Relaxed structures: Pd3Ag4

Films of Pd3Ag4 with (100) faces were cut to different thicknesses. Each has the bulk's composition, and bare surfaces. Indices refer to the conventional cell of the ordered crystal (Immm). On the cubic axes of the simpler crystal in which Pd and Ag aren't told apart, (100) is of the type {110}. The in-plane lattice was held at the bulk's, and all atoms relaxed.

Pd3Ag4 (Immm), relaxed in r2SCAN+D3(BJ)-ATM (our DFT code):
{"group": "Immm", "cell": {"a": 2.838, "b": 3.969, "c": 19.853}, "sites": [["Ag", "4i", 0, 0, 0.2867], ["Ag", "4i", 0, 0, 0.429], ["Pd", "2a", 0, 0, 0], ["Pd", "4i", 0, 0, 0.1424]]}

Pd3Ag4 (Immm), relaxed in WC (SIESTA):
{"group": "Immm", "cell": {"a": 2.816, "b": 3.971, "c": 19.753}, "sites": [["Ag", "4i", 0, 0, 0.2868], ["Ag", "4i", 0, 0, 0.429], ["Pd", "2a", 0, 0, 0], ["Pd", "4i", 0, 0, 0.1422]]}

The (100) surface of Pd3Ag4 (Immm), 4.2 Å film, relaxed in r2SCAN (our DFT code):
21
Lattice="19.9281 0 0 0 3.9831 0 0 0 15.8091" pbc="T T F"
Ag 1.427 1.992 6.512
Ag 4.263 1.992 6.499
Ag 15.665 1.992 6.499
Ag 18.501 1.992 6.512
Pd 7.125 1.992 6.588
Pd 9.964 1.992 6.586
Pd 12.803 1.992 6.588
Pd 0 0 7.905
Pd 2.842 0 7.905
Ag 5.702 0 7.905
Ag 8.55 0 7.905
Ag 11.378 0 7.905
Ag 14.226 0 7.905
Pd 17.086 0 7.905
Pd 7.125 1.992 9.221
Pd 9.964 1.992 9.223
Pd 12.803 1.992 9.221
Ag 1.427 1.992 9.297
Ag 4.263 1.992 9.31
Ag 15.665 1.992 9.31
Ag 18.501 1.992 9.297

The (100) surface of Pd3Ag4 (Immm), 4.2 Å film, relaxed in PBEsol (our DFT code):
21
Lattice="19.6839 0 0 0 3.9624 0 0 0 15.8091" pbc="T T F"
Ag 1.408 1.981 6.528
Ag 4.215 1.981 6.518
Ag 15.468 1.981 6.518
Ag 18.276 1.981 6.528
Pd 7.048 1.981 6.604
Pd 9.842 1.981 6.6
Pd 12.636 1.981 6.604
Pd 0 0 7.905
Pd 2.806 0 7.905
Ag 5.633 0 7.905
Ag 8.447 0 7.905
Ag 11.237 0 7.905
Ag 14.051 0 7.905
Pd 16.878 0 7.905
Pd 7.048 1.981 9.205
Pd 9.842 1.981 9.21
Pd 12.636 1.981 9.205
Ag 1.408 1.981 9.281
Ag 4.215 1.981 9.292
Ag 15.468 1.981 9.292
Ag 18.276 1.981 9.281

The (100) surface of Pd3Ag4 (Immm), 4.2 Å film, relaxed in r2SCAN+D3(BJ)-ATM (our DFT code):
21
Lattice="19.8525 0 0 0 3.969 0 0 0 15.8091" pbc="T T F"
Ag 1.421 1.984 6.51
Ag 4.248 1.984 6.496
Ag 15.605 1.984 6.496
Ag 18.431 1.984 6.51
Pd 7.097 1.984 6.588
Pd 9.926 1.984 6.585
Pd 12.755 1.984 6.588
Pd 0 0 7.905
Pd 2.832 0 7.905
Ag 5.678 0 7.905
Ag 8.517 0 7.905
Ag 11.336 0 7.905
Ag 14.174 0 7.905
Pd 17.021 0 7.905
Pd 7.097 1.984 9.222
Pd 9.926 1.984 9.224
Pd 12.755 1.984 9.222
Ag 1.421 1.984 9.299
Ag 4.248 1.984 9.313
Ag 15.605 1.984 9.313
Ag 18.431 1.984 9.299

The (100) surface of Pd3Ag4 (Immm), 4.2 Å film, relaxed in WC (SIESTA):
21
Lattice="19.7531 0 0 0 3.9713 0 0 0 15.8091" pbc="T T F"
Ag 1.41 1.986 6.516
Ag 4.221 1.986 6.504
Ag 15.532 1.986 6.504
Ag 18.343 1.986 6.516
Pd 7.067 1.986 6.599
Pd 9.877 1.986 6.594
Pd 12.686 1.986 6.599
Pd 0 0 7.905
Pd 2.81 0 7.905
Ag 5.648 0 7.905
Ag 8.474 0 7.905
Ag 11.279 0 7.905
Ag 14.105 0 7.905
Pd 16.943 0 7.905
Pd 7.067 1.986 9.21
Pd 9.877 1.986 9.215
Pd 12.686 1.986 9.21
Ag 1.41 1.986 9.293
Ag 4.221 1.986 9.306
Ag 15.532 1.986 9.306
Ag 18.343 1.986 9.293

The (100) surface of Pd3Ag4 (Immm), 5.6 Å film, relaxed in r2SCAN (our DFT code):
28
Lattice="19.9281 0 0 0 3.9831 0 0 0 17.2137" pbc="T T F"
Ag 1.43 1.992 6.459
Ag 4.279 1.992 6.479
Ag 15.649 1.992 6.479
Ag 18.498 1.992 6.459
Pd 7.138 1.992 6.619
Pd 9.964 1.992 6.647
Pd 12.79 1.992 6.619
Pd 0 0 7.798
Pd 2.851 0 7.828
Pd 17.077 0 7.828
Ag 5.712 0 7.865
Ag 8.549 0 7.923
Ag 11.379 0 7.923
Ag 14.216 0 7.865
Ag 1.415 1.992 9.291
Ag 4.252 1.992 9.349
Ag 15.676 1.992 9.349
Ag 18.513 1.992 9.291
Pd 7.113 1.992 9.386
Pd 9.964 1.992 9.415
Pd 12.815 1.992 9.386
Pd 0 0 10.566
Pd 2.826 0 10.595
Pd 17.102 0 10.595
Ag 5.685 0 10.735
Ag 14.244 0 10.735
Ag 8.534 0 10.754
Ag 11.394 0 10.754

The (100) surface of Pd3Ag4 (Immm), 5.6 Å film, relaxed in PBEsol (our DFT code):
28
Lattice="19.6839 0 0 0 3.9624 0 0 0 17.2137" pbc="T T F"
Ag 1.411 1.981 6.476
Ag 4.23 1.981 6.513
Ag 15.454 1.981 6.513
Ag 18.272 1.981 6.476
Pd 7.068 1.981 6.656
Pd 9.842 1.981 6.684
Pd 12.616 1.981 6.656
Pd 0 0 7.807
Pd 2.807 0 7.835
Pd 16.877 0 7.835
Ag 5.64 0 7.876
Ag 8.445 0 7.945
Ag 11.239 0 7.945
Ag 14.044 0 7.876
Ag 1.397 1.981 9.268
Ag 4.202 1.981 9.338
Ag 15.482 1.981 9.338
Ag 18.287 1.981 9.268
Pd 7.035 1.981 9.378
Pd 9.842 1.981 9.407
Pd 12.649 1.981 9.378
Pd 0 0 10.53
Pd 2.774 0 10.557
Pd 16.91 0 10.557
Ag 5.612 0 10.701
Ag 8.431 0 10.738
Ag 11.253 0 10.738
Ag 14.072 0 10.701

The (100) surface of Pd3Ag4 (Immm), 5.6 Å film, relaxed in r2SCAN+D3(BJ)-ATM (our DFT code):
28
Lattice="19.8525 0 0 0 3.969 0 0 0 17.2137" pbc="T T F"
Ag 1.423 1.984 6.463
Ag 4.263 1.984 6.481
Ag 15.59 1.984 6.481
Ag 18.429 1.984 6.463
Pd 7.112 1.984 6.616
Pd 9.926 1.984 6.64
Pd 12.741 1.984 6.616
Pd 0 0 7.808
Pd 2.839 0 7.834
Pd 17.013 0 7.834
Ag 5.69 0 7.867
Ag 8.516 0 7.922
Ag 11.336 0 7.922
Ag 14.163 0 7.867
Ag 1.41 1.984 9.292
Ag 4.237 1.984 9.347
Ag 15.616 1.984 9.347
Ag 18.442 1.984 9.292
Pd 7.087 1.984 9.38
Pd 9.926 1.984 9.406
Pd 12.766 1.984 9.38
Pd 0 0 10.573
Pd 2.815 0 10.598
Pd 17.038 0 10.598
Ag 5.664 0 10.733
Ag 14.189 0 10.733
Ag 8.503 0 10.75
Ag 11.35 0 10.75

The (100) surface of Pd3Ag4 (Immm), 5.6 Å film, relaxed in WC (SIESTA):
28
Lattice="19.7531 0 0 0 3.9713 0 0 0 17.2137" pbc="T T F"
Ag 1.414 1.986 6.467
Ag 4.237 1.986 6.495
Ag 15.516 1.986 6.495
Ag 18.34 1.986 6.467
Pd 7.088 1.986 6.647
Pd 12.665 1.986 6.647
Pd 9.877 1.986 6.67
Pd 0 0 7.807
Pd 2.815 0 7.835
Pd 16.939 0 7.835
Ag 5.659 0 7.873
Ag 8.474 0 7.937
Ag 11.279 0 7.937
Ag 14.094 0 7.873
Ag 1.403 1.986 9.277
Ag 4.218 1.986 9.34
Ag 15.536 1.986 9.34
Ag 18.35 1.986 9.277
Pd 7.062 1.986 9.379
Pd 9.877 1.986 9.407
Pd 12.691 1.986 9.379
Pd 0 0 10.543
Pd 2.789 0 10.567
Pd 16.964 0 10.567
Ag 5.64 0 10.718
Ag 8.463 0 10.747
Ag 11.29 0 10.747
Ag 14.113 0 10.718

The (100) surface of Pd3Ag4 (Immm), 7.0 Å film, relaxed in r2SCAN (our DFT code):
35
Lattice="19.9281 0 0 0 3.9831 0 0 0 18.6183" pbc="T T F"
Ag 1.413 1.992 6.488
Ag 4.256 1.992 6.48
Ag 15.672 1.992 6.48
Ag 18.515 1.992 6.488
Pd 7.134 1.992 6.611
Pd 9.964 1.992 6.621
Pd 12.794 1.992 6.611
Pd 0 0 7.845
Pd 2.828 0 7.841
Ag 5.69 0 7.84
Ag 14.238 0 7.84
Pd 17.1 0 7.841
Ag 8.542 0 7.87
Ag 11.386 0 7.87
Ag 1.41 1.992 9.309
Ag 4.232 1.992 9.309
Pd 7.11 1.992 9.309
Pd 9.964 1.992 9.309
Pd 12.818 1.992 9.309
Ag 15.696 1.992 9.309
Ag 18.518 1.992 9.309
Ag 8.542 0 10.748
Ag 11.386 0 10.748
Pd 0 0 10.774
Pd 2.828 0 10.778
Ag 5.69 0 10.778
Ag 14.238 0 10.778
Pd 17.1 0 10.778
Pd 7.134 1.992 12.007
Pd 9.964 1.992 11.997
Pd 12.794 1.992 12.007
Ag 1.413 1.992 12.13
Ag 4.256 1.992 12.138
Ag 15.672 1.992 12.138
Ag 18.515 1.992 12.13

The (100) surface of Pd3Ag4 (Immm), 7.0 Å film, relaxed in PBEsol (our DFT code):
35
Lattice="19.6839 0 0 0 3.9624 0 0 0 18.6183" pbc="T T F"
Ag 1.396 1.981 6.52
Ag 4.202 1.981 6.518
Ag 15.482 1.981 6.518
Ag 18.288 1.981 6.52
Pd 7.049 1.981 6.647
Pd 12.635 1.981 6.647
Pd 9.842 1.981 6.658
Pd 0 0 7.866
Pd 2.789 0 7.862
Ag 5.616 0 7.861
Ag 8.436 0 7.889
Ag 11.248 0 7.889
Ag 14.068 0 7.861
Pd 16.895 0 7.862
Ag 1.393 1.981 9.309
Ag 4.181 1.981 9.309
Pd 7.029 1.981 9.309
Pd 9.842 1.981 9.309
Pd 12.655 1.981 9.309
Ag 15.503 1.981 9.309
Ag 18.29 1.981 9.309
Ag 8.436 0 10.729
Ag 11.248 0 10.729
Pd 0 0 10.752
Pd 2.789 0 10.756
Ag 5.616 0 10.758
Ag 14.068 0 10.758
Pd 16.895 0 10.756
Pd 7.049 1.981 11.972
Pd 9.842 1.981 11.96
Pd 12.635 1.981 11.972
Ag 1.396 1.981 12.098
Ag 4.202 1.981 12.1
Ag 15.482 1.981 12.1
Ag 18.288 1.981 12.098

The (100) surface of Pd3Ag4 (Immm), 7.0 Å film, relaxed in r2SCAN+D3(BJ)-ATM (our DFT code):
35
Lattice="19.8525 0 0 0 3.969 0 0 0 18.6183" pbc="T T F"
Ag 1.409 1.984 6.489
Ag 4.24 1.984 6.482
Ag 15.612 1.984 6.482
Ag 18.444 1.984 6.489
Pd 7.105 1.984 6.613
Pd 9.926 1.984 6.623
Pd 12.747 1.984 6.613
Pd 0 0 7.85
Pd 2.818 0 7.846
Ag 5.667 0 7.847
Ag 14.186 0 7.847
Pd 17.035 0 7.846
Ag 8.509 0 7.876
Ag 11.344 0 7.876
Ag 1.405 1.984 9.309
Ag 4.216 1.984 9.309
Pd 7.082 1.984 9.309
Pd 9.926 1.984 9.309
Pd 12.77 1.984 9.309
Ag 15.637 1.984 9.309
Ag 18.447 1.984 9.309
Ag 8.509 0 10.742
Ag 11.344 0 10.742
Pd 0 0 10.768
Pd 2.818 0 10.772
Ag 5.667 0 10.771
Ag 14.186 0 10.771
Pd 17.035 0 10.772
Pd 7.105 1.984 12.006
Pd 9.926 1.984 11.995
Pd 12.747 1.984 12.006
Ag 1.409 1.984 12.129
Ag 4.24 1.984 12.136
Ag 15.612 1.984 12.136
Ag 18.444 1.984 12.129

The (100) surface of Pd3Ag4 (Immm), 7.0 Å film, relaxed in WC (SIESTA):
35
Lattice="19.7531 0 0 0 3.9713 0 0 0 18.6183" pbc="T T F"
Ag 1.4 1.986 6.51
Ag 4.214 1.986 6.501
Ag 15.539 1.986 6.501
Ag 18.353 1.986 6.51
Pd 7.073 1.986 6.635
Pd 9.877 1.986 6.641
Pd 12.68 1.986 6.635
Pd 0 0 7.863
Pd 2.798 0 7.861
Ag 5.639 0 7.858
Ag 8.467 0 7.885
Ag 11.286 0 7.885
Ag 14.114 0 7.858
Pd 16.955 0 7.861
Ag 1.398 1.986 9.309
Ag 4.194 1.986 9.309
Pd 7.052 1.986 9.309
Pd 9.877 1.986 9.309
Pd 12.701 1.986 9.309
Ag 15.559 1.986 9.309
Ag 18.356 1.986 9.309
Ag 8.467 0 10.733
Ag 11.286 0 10.733
Pd 0 0 10.755
Pd 2.798 0 10.757
Ag 5.639 0 10.76
Ag 14.114 0 10.76
Pd 16.955 0 10.757
Pd 7.073 1.986 11.983
Pd 9.877 1.986 11.977
Pd 12.68 1.986 11.983
Ag 1.4 1.986 12.108
Ag 4.214 1.986 12.118
Ag 15.539 1.986 12.118
Ag 18.353 1.986 12.108
